Monoclinic GeSnSTe from first principles

GeSnSTe was built from PbSnSTe (P2/m; itself made from PbSnTe2 by substitution) by replacing Pb by Ge.

Method
We optimised the atoms and lattice with plane-wave r2SCAN in VASP, keeping the symmetry. For comparison we relaxed it with PBEsol (VASP) and the machine-learned potential PET-OMAD-S.

Computing times, on virtual CPUs of a shared Intel Xeon server
Method | k-points | One run
r2SCAN (VASP) | 6×9×6 | 4.5 min on 4 CPUs
PBEsol (VASP) | 6×9×6 | 4.1 min on 2 CPUs
HSE06 (VASP) | 3×5×3 | 14 min on 16 CPUs
PET-OMAD-S | n/a | under 1 s on 1 CPU
One run is the wall time to compute the 8-atom cell from scratch, at fixed geometry with those k-points, plus any analysis of its bands, orbitals and charges, which differs between methods.

A machine-learned potential finds that this structure, once disturbed, distorts and gains at least 40 meV per atom. The formation energy's elemental references include the S8 molecule.

Structure
The crystal is monoclinic (P2/m). Its primitive cell in extended XYZ format, in Å:
8
Lattice="7.2542 0 0.0047 0 4.1826 0 -2.4233 0 6.7711" pbc="T T T"
S 2.415 2.091 3.388
S -1.212 0 3.386
Sn 0.014 2.091 4.841
Sn 4.816 2.091 1.935
Te 3.627 0 0.002
Te 0 2.091 0
Ge 3.588 0 4.991
Ge 1.243 0 1.785

Sn has 3 S at 2.81 to 2.83 and 3 Te at 3.09 to 3.11 Å; Ge has 3 S at 2.88 to 2.93 and 3 Te at 2.98 to 3.02 Å.

Stability
At 0 K, PET-OMAD-S finds it unstable, with imaginary vibration at the zone centre (down to 118i cm⁻¹).

Properties
Formation energy (eV/atom): r2SCAN gives −0.138, PBEsol gives −0.217, PET-OMAD-S gives −0.230
Volume per atom (Å³): r2SCAN gives 25.69, PBEsol gives 24.79, PET-OMAD-S gives 24.78
Bulk modulus (GPa): PET-OMAD-S gives 57

It has no band gap in r2SCAN.